Relaxed structures: Al3B5N8

In Al3B5N8 at 1 GPa, every Al atom was replaced by In or Sb. Each began in the structure of Al3B5N8, and the atoms and the lattice relaxed at 1 GPa within its symmetry.

Al3B5N8 (Pmm2), at 1 GPa, relaxed in rev-vdW-DF2 (VASP):
{"group": "Pmm2", "cell": {"a": 2.701, "b": 6.113, "c": 9.687}, "sites": [["Al", "1a", 0, 0, 0.4755], ["Al", "1c", 0.5, 0, 0.7575], ["Al", "1d", 0.5, 0.5, 0.9299], ["B", "1a", 0, 0, 0.0103], ["B", "1b", 0, 0.5, 0.1982], ["B", "1b", 0, 0.5, 0.6592], ["B", "1c", 0.5, 0, 0.2254], ["B", "1d", 0.5, 0.5, 0.4272], ["N", "1a", 0, 0, 0.1549], ["N", "1a", 0, 0, 0.6523], ["N", "1b", 0, 0.5, 0.3524], ["N", "1b", 0, 0.5, 0.8105], ["N", "1c", 0.5, 0, 0.3682], ["N", "1c", 0.5, 0, 0.9408], ["N", "1d", 0.5, 0.5, 0.1234], ["N", "1d", 0.5, 0.5, 0.581]]}

Al3B5N8 (Pmm2), at 1 GPa, relaxed in LDA (SIESTA):
{"group": "Pmm2", "cell": {"a": 2.685, "b": 5.808, "c": 9.629}, "sites": [["Al", "1a", 0, 0, 0.4762], ["Al", "1c", 0.5, 0, 0.7575], ["Al", "1d", 0.5, 0.5, 0.9302], ["B", "1a", 0, 0, 0.0102], ["B", "1b", 0, 0.5, 0.1975], ["B", "1b", 0, 0.5, 0.6583], ["B", "1c", 0.5, 0, 0.2256], ["B", "1d", 0.5, 0.5, 0.4262], ["N", "1a", 0, 0, 0.1557], ["N", "1a", 0, 0, 0.6527], ["N", "1b", 0, 0.5, 0.3521], ["N", "1b", 0, 0.5, 0.8108], ["N", "1c", 0.5, 0, 0.3695], ["N", "1c", 0.5, 0, 0.9408], ["N", "1d", 0.5, 0.5, 0.1229], ["N", "1d", 0.5, 0.5, 0.5806]]}

In3B5N8 (Pmm2), at 1 GPa, relaxed in rev-vdW-DF2 (VASP):
{"group": "Pmm2", "cell": {"a": 2.7, "b": 5.949, "c": 11.014}, "sites": [["B", "1a", 0, 0, 0.9971], ["B", "1b", 0, 0.5, 0.2508], ["B", "1b", 0, 0.5, 0.6569], ["B", "1c", 0.5, 0, 0.1885], ["B", "1d", 0.5, 0.5, 0.4564], ["In", "1a", 0, 0, 0.4446], ["In", "1c", 0.5, 0, 0.7517], ["In", "1d", 0.5, 0.5, 0.9617], ["N", "1a", 0, 0, 0.1249], ["N", "1a", 0, 0, 0.6197], ["N", "1b", 0, 0.5, 0.3917], ["N", "1b", 0, 0.5, 0.7884], ["N", "1c", 0.5, 0, 0.3138], ["N", "1c", 0.5, 0, 0.9363], ["N", "1d", 0.5, 0.5, 0.1951], ["N", "1d", 0.5, 0.5, 0.5891]]}

In3B5N8 (Pmm2), at 1 GPa, relaxed in LDA (SIESTA):
{"group": "Pmm2", "cell": {"a": 2.69, "b": 5.687, "c": 10.929}, "sites": [["B", "1a", 0, 0, 0.9993], ["B", "1b", 0, 0.5, 0.2475], ["B", "1b", 0, 0.5, 0.6541], ["B", "1c", 0.5, 0, 0.1908], ["B", "1d", 0.5, 0.5, 0.4529], ["In", "1a", 0, 0, 0.4471], ["In", "1c", 0.5, 0, 0.754], ["In", "1d", 0.5, 0.5, 0.9631], ["N", "1a", 0, 0, 0.1276], ["N", "1a", 0, 0, 0.6223], ["N", "1b", 0, 0.5, 0.3881], ["N", "1b", 0, 0.5, 0.7876], ["N", "1c", 0.5, 0, 0.3171], ["N", "1c", 0.5, 0, 0.9384], ["N", "1d", 0.5, 0.5, 0.1903], ["N", "1d", 0.5, 0.5, 0.5863]]}

Sb3B5N8 (Pmm2), at 1 GPa, relaxed in rev-vdW-DF2 (VASP):
{"group": "Pmm2", "cell": {"a": 2.723, "b": 6.305, "c": 11.506}, "sites": [["B", "1a", 0, 0, 0.08], ["B", "1b", 0, 0.5, 0.1893], ["B", "1b", 0, 0.5, 0.5723], ["B", "1c", 0.5, 0, 0.2634], ["B", "1d", 0.5, 0.5, 0.381], ["N", "1a", 0, 0, 0.2058], ["N", "1a", 0, 0, 0.71], ["N", "1b", 0, 0.5, 0.3231], ["N", "1b", 0, 0.5, 0.6952], ["N", "1c", 0.5, 0, 0.0249], ["N", "1c", 0.5, 0, 0.3877], ["N", "1d", 0.5, 0.5, 0.139], ["N", "1d", 0.5, 0.5, 0.5094], ["Sb", "1a", 0, 0, 0.5185], ["Sb", "1c", 0.5, 0, 0.8403], ["Sb", "1d", 0.5, 0.5, 0.8269]]}

Sb3B5N8 (Pmm2), at 1 GPa, relaxed in LDA (SIESTA):
{"group": "Pmm2", "cell": {"a": 2.713, "b": 6.152, "c": 11.429}, "sites": [["B", "1a", 0, 0, 0.0836], ["B", "1b", 0, 0.5, 0.1853], ["B", "1b", 0, 0.5, 0.5683], ["B", "1c", 0.5, 0, 0.2667], ["B", "1d", 0.5, 0.5, 0.3768], ["N", "1a", 0, 0, 0.2099], ["N", "1a", 0, 0, 0.7099], ["N", "1b", 0, 0.5, 0.3189], ["N", "1b", 0, 0.5, 0.6924], ["N", "1c", 0.5, 0, 0.0289], ["N", "1c", 0.5, 0, 0.392], ["N", "1d", 0.5, 0.5, 0.1343], ["N", "1d", 0.5, 0.5, 0.5059], ["Sb", "1a", 0, 0, 0.5236], ["Sb", "1c", 0.5, 0, 0.8442], ["Sb", "1d", 0.5, 0.5, 0.826]]}
